Crystal record: CsCaHfNbO6 (F-43m)

This crystal was derived from KCaZrNbO6 (F-43m) by replacing Zr by Hf, then replacing K by Cs.

Method
The geometry is from PBEsol (Quantum ESPRESSO, 45 Ry cutoff) under symmetry constraints. Single-point runs followed with G0W0@PBE (VASP). Values from the machine-learned potential MACE-MPA-0 follow a separate relaxation.

Computing times, on virtual CPUs of a shared server
Method | k-points | One run
PBEsol (Quantum ESPRESSO) | 6×6×6 | 2.2 min on 2 CPUs
r2SCAN (GPAW) | 6×6×6 | not given
HSE06 (VASP) | 3×3×3 | not given
G0W0@PBE (VASP) | 3×3×3 | not given
MACE-MPA-0 | n/a | under 1 s on 1 CPU
One run is the wall time to compute the 10-atom cell from scratch, at fixed geometry with those k-points, plus any analysis of its bands, orbitals and charges, which differs between methods.

A machine-learned potential finds that this structure, once disturbed, distorts and gains at least 31 meV per atom. The G0W0@PBE gap is rough, as its k-mesh is coarse.

Structure
The crystal is cubic (F-43m). Its primitive cell in POSCAR format:
CsCaHfNbO6
1.0
0 4.0858 4.0858
4.0858 0 4.0858
4.0858 4.0858 0
O Cs Ca Hf Nb
6 1 1 1 1
Direct
0.7556 0.2444 0.2444
0.2444 0.7556 0.7556
0.2444 0.7556 0.2444
0.7556 0.2444 0.7556
0.2444 0.2444 0.7556
0.7556 0.7556 0.2444
0.25 0.25 0.25
0.75 0.75 0.75
0.5 0.5 0.5
0 0 0

Hf has 6 O at 2.09 Å; Nb has 6 O at 2.00 Å.

Properties
Property | Method and value
Band gap (eV) | PBEsol gives 2.49, G0W0@PBE gives 3.80
Formation energy (eV/atom) | PBEsol gives −2.879, MACE-MPA-0 gives −2.877
Volume per atom (Å³) | PBEsol gives 13.64, MACE-MPA-0 gives 14.21
Harmonic-mean electron mass (m_e) | PBEsol gives 0.516
Highest TO phonon at Γ (cm⁻¹) | MACE-MPA-0 gives 791

In PBEsol the gap is direct; the valence edge is mainly O p; the conduction edge is mainly Nb d and Hf d.

Stability
At 0 K, PBEsol in the program VASP finds it unstable, with imaginary vibration at the zone centre (down to 150i cm⁻¹).